Relaxed structures: PbGe3

In PbGe3, one Pb atom in 8 was replaced by Ga, In or Sb. All runs used one cell of 32 atoms, in which the atoms and the lattice relaxed.

Ga substituting for Pb in PbGe3 (P63mc), 1 in 8, relaxed in PBEsol (GPAW):
{"group": "P3m1", "cell": {"a": 8.354, "c": 13.957}, "sites": [["Ga", "1a", 0, 0, 0.4118], ["Ge", "1a", 0, 0, 0.102], ["Ge", "1a", 0, 0, 0.5898], ["Ge", "1b", "1/3", "2/3", 0.1598], ["Ge", "1b", "1/3", "2/3", 0.3368], ["Ge", "1c", "2/3", "1/3", 0.6547], ["Ge", "1c", "2/3", "1/3", 0.8319], ["Ge", "3d", 0.0002, 0.5001, 0.1053], ["Ge", "3d", 0.0004, 0.5002, 0.6006], ["Ge", "3d", 0.1647, 0.3295, 0.6521], ["Ge", "3d", 0.1666, 0.3331, 0.8296], ["Ge", "3d", 0.3066, 0.1533, 0.3367], ["Ge", "3d", 0.3308, 0.1654, 0.1593], ["Pb", "1a", 0, 0, 0.909], ["Pb", "3d", 0.0007, 0.5004, 0.9108], ["Pb", "3d", 0.5047, 0.0095, 0.407]]}

In substituting for Pb in PbGe3 (P63mc), 1 in 8, relaxed in PBEsol (GPAW):
{"group": "P3m1", "cell": {"a": 8.382, "c": 14.042}, "sites": [["Ge", "1a", 0, 0, 0.1018], ["Ge", "1a", 0, 0, 0.5997], ["Ge", "1b", "1/3", "2/3", 0.1591], ["Ge", "1b", "1/3", "2/3", 0.3361], ["Ge", "1c", "2/3", "1/3", 0.6553], ["Ge", "1c", "2/3", "1/3", 0.8321], ["Ge", "3d", 0.0001, 0.5, 0.601], ["Ge", "3d", 0.0009, 0.5005, 0.1034], ["Ge", "3d", 0.1659, 0.3318, 0.6549], ["Ge", "3d", 0.1671, 0.3343, 0.8313], ["Ge", "3d", 0.3185, 0.1592, 0.3324], ["Ge", "3d", 0.3333, 0.1667, 0.1565], ["In", "1a", 0, 0, 0.4146], ["Pb", "1a", 0, 0, 0.9089], ["Pb", "3d", 0.0004, 0.5002, 0.9105], ["Pb", "3d", 0.504, 0.0079, 0.4074]]}

Sb substituting for Pb in PbGe3 (P63mc), 1 in 8, relaxed in PBEsol (GPAW):
{"group": "P3m1", "cell": {"a": 8.429, "c": 13.991}, "sites": [["Ge", "1a", 0, 0, 0.1025], ["Ge", "1a", 0, 0, 0.6001], ["Ge", "1b", "1/3", "2/3", 0.1527], ["Ge", "1b", "1/3", "2/3", 0.3296], ["Ge", "1c", "2/3", "1/3", 0.6559], ["Ge", "1c", "2/3", "1/3", 0.8331], ["Ge", "3d", 0.0001, 0.5, 0.6039], ["Ge", "3d", 0.1662, 0.3323, 0.8326], ["Ge", "3d", 0.1671, 0.3343, 0.655], ["Ge", "3d", 0.3317, 0.1658, 0.1557], ["Ge", "3d", 0.3362, 0.1681, 0.3341], ["Ge", "3d", 0.5004, 0.0008, 0.1027], ["Pb", "1a", 0, 0, 0.9092], ["Pb", "3d", 0.0067, 0.5033, 0.4112], ["Pb", "3d", 0.5001, 0.0001, 0.9086], ["Sb", "1a", 0, 0, 0.4054]]}
